Crystal record: NbMnPtAl (F-43m)

This crystal was derived from NbMnIrAl (F-43m) by replacing Ir by Pt.

Structure relaxed by r2SCAN in our DFT code. Relaxed separately: the hybrid HSE06 (our DFT code) and PBEsol (our DFT code).

Computing times, on virtual CPUs of a shared AMD EPYC server
Method | k-points | One run
r2SCAN (our DFT code) | 11×11×11 | 44 s on 1 CPU
r2SCAN (GPAW) | 11×11×11 | not given
PBEsol (our DFT code) | 11×11×11 | 28 s on 1 CPU
r2SCAN+SOC (VASP) | 11×11×11 | not given
r2SCAN+rVV10 (our DFT code) | 11×11×11 | 28 s on 1 CPU
OFR2 (VASP) | 11×11×11 | not given
HSE06 (our DFT code) | 9×9×9 | 40 s on 8 CPUs
RPA@PBEsol (VASP) | n/a | not given
One run is the wall time to compute the 4-atom cell from scratch, at fixed geometry with those k-points, plus any analysis of its bands, orbitals and charges, which differs between methods. The RPA's time for a cell covers about twenty starts of its program, on the primitive cell and several k-meshes, which count as one run.

A machine-learned potential finds that this structure, once disturbed, distorts and gains at least 43 meV per atom. r2SCAN tends to overstate a metal's moments. The formation energy's elemental references include antiferromagnetic fcc Mn. The Fermi velocity is from interpolated bands, which at times puts it 10 to 20% too low. HSE06 tends to make a metal's bands too wide and its moments too large, so a GGA is often nearer to measurement. The density of states is a broadened average over interpolated bands, and can be 20% or more from the value at the Fermi level itself. The spins were started parallel, and another order may lie lower.

Property | Method and value
Formation energy (eV/atom) | r2SCAN gives −0.408, HSE06 gives −0.383, PBEsol gives −0.390
Spin moment per atom (μB) | r2SCAN gives 0.67, HSE06 gives 0.77, PBEsol gives 0.15
Volume per atom (Å³) | r2SCAN gives 15.51, HSE06 gives 15.89, PBEsol gives 14.34
Density of states at E_F (states/eV per atom) | r2SCAN gives 1.01, HSE06 gives 0.64, PBEsol gives 0.89
Highest phonon at Γ (cm⁻¹) | PBEsol gives 289
Mean Fermi velocity (10⁵ m/s) | r2SCAN gives 3.1, PBEsol gives 2.4

It has no band gap in r2SCAN, and the states at the Fermi level are mainly Nb d and Mn d. It has none in HSE06 either.

At 0 K, r2SCAN in the program GPAW finds almost no stiffness against one strain, though HSE06 finds no imaginary vibration at the zone centre. The RPA's numerical error is about 5 meV per atom in a crystal with a clear gap and 15 in one without (40 in a magnetic metal), or at times three times that, so it doesn't resolve smaller differences. Its formation energies count from magnetic elements whose own energies can be 0.1 to 0.2 eV per atom off. In RPA@PBEsol (VASP), at the r2SCAN geometry and so with some strain energy, this crystal's formation energy from the elements is −0.403 eV/atom.

The crystal is cubic (F-43m). Its primitive cell in POSCAR format:
NbMnPtAl
1.0
0 3.1423 3.1423
3.1423 0 3.1423
3.1423 3.1423 0
Al Mn Nb Pt
1 1 1 1
Direct
0.5 0.5 0.5
0.75 0.75 0.75
0 0 0
0.25 0.25 0.25